Computed properties of Na2HfBr6 (C2/m)

This crystal was built from Tl2ZrBr6 (C2/m) by replacing Zr by Hf, then replacing Tl by Na.

Method
Structure relaxed by r2SCAN in our DFT code. Also run on that structure: the hybrid HSE06 (VASP). Relaxed separately: PBEsol (our DFT code).

Computing times, on virtual CPUs of a shared Intel Xeon server
Method | k-points | One run
r2SCAN (our DFT code) | 5×5×4 | 2.8 min on 1 CPU
PBEsol (our DFT code) | 5×5×4 | 92 s on 1 CPU
r2SCAN (our DFT code, second run) | 5×5×4 | 1.8 min on 1 CPU
DD-RSH-CAM+SOC (our DFT code) | 3×3×3 | 7.9 min on 4 CPUs
HSE06 (VASP) | 2×2×2 | not given
One run is the wall time to compute the 9-atom cell from scratch, at fixed geometry with those k-points, plus any analysis of its bands, orbitals and charges, which differs between methods. One run of DD-RSH-CAM+SOC (our DFT code) leaves out the run for its permittivity. Semilocal runs correct the energies, forces and stresses of HSE06 (VASP) for a coarse k-mesh, and a single run's time leaves them out.

The formation energy's elemental references include the Br2 molecule. The HSE06 k-mesh is coarse, which can put its gap about 0.05 eV off.

Structure
The crystal is monoclinic (C2/m). Its primitive cell in POSCAR format:
Na2HfBr6
1.0
6.4598 -3.7744 0.2335
6.4598 3.7744 0.2335
-4.1675 0 5.6426
Br Hf Na
6 1 2
Direct
0.2271 0.2271 0.3754
0.7729 0.7729 0.6246
0.8216 0.3113 0.8243
0.1784 0.6887 0.1757
0.6887 0.1784 0.1757
0.3113 0.8216 0.8243
0 0 0
0.2465 0.2465 0.8109
0.7535 0.7535 0.1891

Na has 5 Br at 2.92 to 3.02 Å; Hf has 6 Br at 2.61 to 2.62 Å.

Stability
At 0 K, r2SCAN finds no imaginary vibration at the zone centre, though PBEsol finds almost no stiffness against one strain.

Properties
Property | r2SCAN | HSE06 | PBEsol
Band gap (eV) | 3.47 | 4.20 | 3.01
Formation energy (eV/atom) | −1.807 | n/a | −1.610
Volume per atom (Å³) | 31.39 | n/a | 30.26
Mean static permittivity | 7.4 | n/a | 8.9
Harmonic-mean electron mass (m_e) | n/a | n/a | 1.455
Harmonic-mean hole mass (m_e) | n/a | 1.77 | 1.46

In r2SCAN the valence edge is mainly Br p; the conduction edge is mainly Hf d. The hybrid DD-RSH-CAM+SOC in our DFT code disagrees on the band gap, giving 5.75 eV.